Computed properties of Hf2TeSe (Pc)

Hf2TeSe was built from HfSe (I41md) by replacing 50% of the Se by Te in an ordered pattern.

Structure relaxed by r2SCAN in our DFT code. Also run on that structure: RPA@r2SCAN (VASP). Relaxed separately: PBEsol (our DFT code) and the machine-learned potential PET-OMat-S.

Computing times, on virtual CPUs of a shared AMD EPYC server
Method | k-points | One run
r2SCAN (our DFT code) | 5×5×5 | 1.8 min on 1 CPU
r2SCAN (VASP) | 5×5×5 | not given
PBEsol (our DFT code) | 5×5×5 | 65 s on 1 CPU
MS-B86bl (VASP) | 5×5×5 | not given
SCAN (VASP) | 5×5×5 | not given
HSE06 (our DFT code) | 3×3×3 | 2.3 min on 1 CPU
N12-SX (VASP) | 3×3×3 | not given
RPA@r2SCAN (VASP) | n/a | not given
PET-OMat-S | n/a | under 1 s on 1 CPU
One run is the wall time to compute the 8-atom cell from scratch, at fixed geometry with those k-points, plus any analysis of its bands, orbitals and charges, which differs between methods. Semilocal runs correct the energies, forces and stresses of HSE06 (our DFT code) and N12-SX (VASP) for a coarse k-mesh, and a single run's time leaves them out. The RPA's time for a cell covers about twenty starts of its program, on the primitive cell and several k-meshes, which count as one run.

The RPA's numerical error is about 5 meV per atom in a crystal with a clear gap and 15 in one without, or at times three times that, so it doesn't resolve smaller differences.

data_Hf2TeSe
_symmetry_space_group_name_H-M 'Pc'
_symmetry_Int_Tables_number 7
_cell_length_a 5.21
_cell_length_b 5.203
_cell_length_c 6.863
_cell_angle_alpha 90
_cell_angle_beta 112.27
_cell_angle_gamma 90
loop_
_atom_site_label
_atom_site_fract_x
_atom_site_fract_y
_atom_site_fract_z
Te1 0.409 0.3777 0.3294
Se1 0.9215 0.1265 0.8372
Hf1 0.9905 0.3638 0.4988
Hf2 0.513 0.1185 0.0027

Hf has 3 Se at 2.75 to 2.85 and 3 Te at 2.80 to 2.84 Å.

Property | r2SCAN | PBEsol | RPA@r2SCAN | PET-OMat-S
Formation energy (eV/atom) | −0.960 | −0.927 | −0.933 | −0.823
Volume per atom (Å³) | 21.52 | 20.90 | n/a | 21.67
Bulk modulus (GPa) | n/a | 124 | n/a | 118
Shear modulus (GPa) | n/a | 63 | n/a | 62
Debye temperature from elasticity (K) | n/a | 287 | n/a | 284

It has no band gap in r2SCAN. It has none in HSE06 or N12-SX either.

At 0 K, r2SCAN finds no imaginary vibration at the zone centre. Its r2SCAN energy of mixing from HfSe and HfTe in the I41md structure is +63 meV/atom. In RPA@r2SCAN (VASP), at the r2SCAN geometry, this crystal's energy of mixing from HfSe and HfTe in the I41md structure is 74.4 meV/atom. Between two structures, the frozen 4f shell of Hf can add up to 5 meV per atom for each 1% by which their volumes differ.